Crystal record: CaMn5O8 (C2)

The starting structure is that of MgMn5O8 (I-4m2), with Mg replaced by Ca.

VASP relaxed the atoms and the lattice in PBE+U, with PBE PAW potentials (O, Ca_pv, Mn_pv), a 520 eV cutoff, Gaussian smearing of 0.05 eV, U = 3.9 eV on Mn d and 5×5×5 k-points along the computed cell's own vectors. r2SCAN was run once at that geometry, with no U, from the same starting spins. The spins are collinear and spin–orbit coupling is left out, so no moment has an orbital part. An atom's moment is the part within a sphere round it, so the atoms' moments needn't add up to the cell's. In a test, such moments on V to Ni lay typically 0.2 to 0.4 μB from measured ordered moments. In a test, a search of spin orders like the one below ended with antiparallel spins for three in four known antiferromagnets, and with parallel ones for seven in eight ferromagnets.

Computing times, on virtual CPUs of a shared server
Method | k-points | Work | Runs | Total CPU time
PBE+U (VASP) | 5×5×5 | 1 cell of 14 atoms, relaxed | 6 | 75 min
r2SCAN (VASP) | 5×5×5 | 1 cell of 14 atoms, fixed geometry | 1 | 55 min
A total includes any relaxation, mostly from another method's geometry, and further runs for band edges, spin states, other properties or references, whose cells and meshes can differ.

The relaxed crystal lies within 0.1 Å of the higher symmetry F222. In a test of crystals so near a higher symmetry, about one in twenty had stopped over 1 meV per atom short of its minimum. The PBE+U formation energy is against the pure elements, each relaxed by the same method but with no U on Mn. It includes the fitted corrections of Wang et al. (2021) that the Materials Project uses: −0.687 eV for each O and −1.668 eV for each Mn. In a test on known compounds, such values lay typically 0.05 eV per atom from measured enthalpies, and over 0.18 in one case of ten. It doesn't show whether the crystal is stable against other compounds.

The crystal is monoclinic, C2 (No. 5), with a = 8.386 Å, b = 8.272 Å, c = 6.520 Å, β = 129.9°. These and the sites are of the conventional cell, and the computed one has 14 atoms.

Element | Site | Position | Spin moment in PBE+U (μB) | Spin moment in r2SCAN (μB)
O | 4c | 0.0037, 0.6090, 0.2186 | −0.04 | −0.04
O | 4c | 0.2281, 0.3624, 0.7358 | 0.03 | 0.05
O | 4c | 0.0076, 0.1370, 0.7376 | −0.02 | −0.01
O | 4c | 0.2163, 0.3919, 0.2173 | 0.04 | 0.06
Ca | 2b | 0, 0.7502, 1/2 | 0.00 | 0.00
Mn | 4c | 0.0048, 0.3745, 0.7600 | 3.89 | 3.76
Mn | 2a | 0, 0.9984, 0 | 4.57 | 4.45
Mn | 4c | 0.2455, 0.6257, 0.2381 | −3.83 | −3.69

Property | Method and value
Net spin moment of the 14-atom cell | PBE+U gives 5.00 μB, r2SCAN gives 5.00 μB
Formation energy | PBE+U gives −2.234 eV/atom
Volume | PBE+U gives 12.38 Å³ per atom

In PBE+U the state given has antiparallel spins that don't cancel, and a gap at the computed k-points. Its spins started with sizes of 5 μB on Mn. The crystal was first relaxed from a start with parallel spins, and two other patterns of signs were then tried at that geometry. The lower lay 25 meV per atom of Mn below the first state, so it was relaxed in its turn and is the one given. The first had parallel spins, with a net moment of 21.00 μB for this cell. An order that wasn't tried may lie lower. The relaxation kept the symmetry of the atoms and their starting spins. Any distortions of under 0.02 Å were then averaged out. The crystal started in the space group I-4m2 and ended in C2. That change may belong to this one state at 0 K, and need not be seen in a sample.